Relaxed structures: YPd6Al

One point defect at a time was put into YPd6Al: Y vacancy; Y-on-Pd antisite (next to 8 Pd and 4 Y); H interstitial. The perfect cell has 32 atoms. Its lattice was held, and the atoms relaxed.

YPd6Al (P4/mmm), relaxed in PBEsol:
{"group": "P4/mmm", "cell": {"a": 3.997, "c": 7.76}, "sites": [["Al", "1b", 0, 0, 0.5], ["Pd", "1c", 0.5, 0.5, 0], ["Pd", "1d", 0.5, 0.5, 0.5], ["Pd", "4i", 0, 0.5, 0.2686], ["Y", "1a", 0, 0, 0]]}

YPd6Al (P4/mmm), relaxed in r2SCAN+D3(BJ):
{"group": "P4/mmm", "cell": {"a": 4.017, "c": 7.717}, "sites": [["Al", "1b", 0, 0, 0.5], ["Pd", "1c", 0.5, 0.5, 0], ["Pd", "1d", 0.5, 0.5, 0.5], ["Pd", "4i", 0, 0.5, 0.2698], ["Y", "1a", 0, 0, 0]]}

A neutral Y vacancy in YPd6Al (P4/mmm), 32-atom cell, relaxed in r2SCAN:
{"group": "I4/mmm", "cell": {"a": 8.087, "c": 15.523}, "sites": [["Al", "4d", 0, 0.5, 0.25], ["Al", "4e", 0, 0, 0.2505], ["Pd", "8f", 0.25, 0.25, 0.25], ["Pd", "8h", 0.2402, 0.2402, 0], ["Pd", "16n", 0, 0.2467, 0.1346], ["Pd", "16n", 0, 0.2497, 0.3657], ["Y", "2b", 0, 0, 0.5], ["Y", "4c", 0, 0.5, 0]]}

A neutral Y vacancy in YPd6Al (P4/mmm), 32-atom cell, relaxed in PBEsol:
{"group": "I4/mmm", "cell": {"a": 7.994, "c": 15.521}, "sites": [["Al", "4d", 0, 0.5, 0.25], ["Al", "4e", 0, 0, 0.2506], ["Pd", "8f", 0.25, 0.25, 0.25], ["Pd", "8h", 0.2397, 0.2397, 0], ["Pd", "16n", 0, 0.246, 0.1335], ["Pd", "16n", 0, 0.2499, 0.3666], ["Y", "2b", 0, 0, 0.5], ["Y", "4c", 0, 0.5, 0]]}

A neutral Y-on-Pd antisite (next to 8 Pd and 4 Y) in YPd6Al (P4/mmm), 32-atom cell, relaxed in r2SCAN:
{"group": "I4/mmm", "cell": {"a": 8.087, "c": 15.523}, "sites": [["Al", "8f", 0.25, 0.25, 0.25], ["Pd", "2a", 0, 0, 0], ["Pd", "4c", 0, 0.5, 0], ["Pd", "4d", 0, 0.5, 0.25], ["Pd", "4e", 0, 0, 0.2558], ["Pd", "16n", 0, 0.2479, 0.1378], ["Pd", "16n", 0, 0.2543, 0.3692], ["Y", "2b", 0, 0, 0.5], ["Y", "8h", 0.2327, 0.2327, 0]]}

A neutral Y-on-Pd antisite (next to 8 Pd and 4 Y) in YPd6Al (P4/mmm), 32-atom cell, relaxed in PBEsol:
{"group": "I4/mmm", "cell": {"a": 7.994, "c": 15.521}, "sites": [["Al", "8f", 0.25, 0.25, 0.25], ["Pd", "2a", 0, 0, 0], ["Pd", "4c", 0, 0.5, 0], ["Pd", "4d", 0, 0.5, 0.25], ["Pd", "4e", 0, 0, 0.2553], ["Pd", "16n", 0, 0.2482, 0.1366], ["Pd", "16n", 0, 0.2542, 0.3695], ["Y", "2b", 0, 0, 0.5], ["Y", "8h", 0.2336, 0.2336, 0]]}

A neutral H interstitial in YPd6Al (P4/mmm), 32-atom cell, relaxed in r2SCAN:
{"group": "I4mm", "cell": {"a": 8.087, "c": 15.523}, "sites": [["Al", "8c", 0.2483, 0.2483, 0.0028], ["H", "2a", 0, 0, 0.6384], ["Pd", "2a", 0, 0, 0.003], ["Pd", "2a", 0, 0, 0.2537], ["Pd", "2a", 0, 0, 0.5022], ["Pd", "2a", 0, 0, 0.756], ["Pd", "4b", 0, 0.5, 0.0036], ["Pd", "4b", 0, 0.5, 0.2534], ["Pd", "8d", 0, 0.2497, 0.1184], ["Pd", "8d", 0, 0.2504, 0.8882], ["Pd", "8d", 0, 0.2505, 0.3887], ["Pd", "8d", 0, 0.2514, 0.6185], ["Y", "8c", 0.248, 0.248, 0.2541]]}

A neutral H interstitial in YPd6Al (P4/mmm), 32-atom cell, relaxed in PBEsol:
{"group": "I4mm", "cell": {"a": 7.994, "c": 15.521}, "sites": [["Al", "8c", 0.2486, 0.2486, 0.0029], ["H", "2a", 0, 0, 0.6359], ["Pd", "2a", 0, 0, 0.0032], ["Pd", "2a", 0, 0, 0.2536], ["Pd", "2a", 0, 0, 0.5023], ["Pd", "2a", 0, 0, 0.7561], ["Pd", "4b", 0, 0.5, 0.0035], ["Pd", "4b", 0, 0.5, 0.2536], ["Pd", "8d", 0, 0.2498, 0.1193], ["Pd", "8d", 0, 0.2503, 0.8875], ["Pd", "8d", 0, 0.2504, 0.3878], ["Pd", "8d", 0, 0.2519, 0.6196], ["Y", "8c", 0.2482, 0.2482, 0.2541]]}

A neutral H interstitial in YPd6Al (P4/mmm), 32-atom cell, relaxed in r2SCAN+D3(BJ):
{"group": "I4mm", "cell": {"a": 8.034, "c": 15.434}, "sites": [["Al", "8c", 0.2484, 0.2484, 0.0028], ["H", "2a", 0, 0, 0.6378], ["Pd", "2a", 0, 0, 0.0031], ["Pd", "2a", 0, 0, 0.2536], ["Pd", "2a", 0, 0, 0.5022], ["Pd", "2a", 0, 0, 0.7561], ["Pd", "4b", 0, 0.5, 0.0036], ["Pd", "4b", 0, 0.5, 0.2534], ["Pd", "8d", 0, 0.2497, 0.1187], ["Pd", "8d", 0, 0.2503, 0.888], ["Pd", "8d", 0, 0.2505, 0.3884], ["Pd", "8d", 0, 0.2514, 0.6188], ["Y", "8c", 0.2481, 0.2481, 0.2541]]}
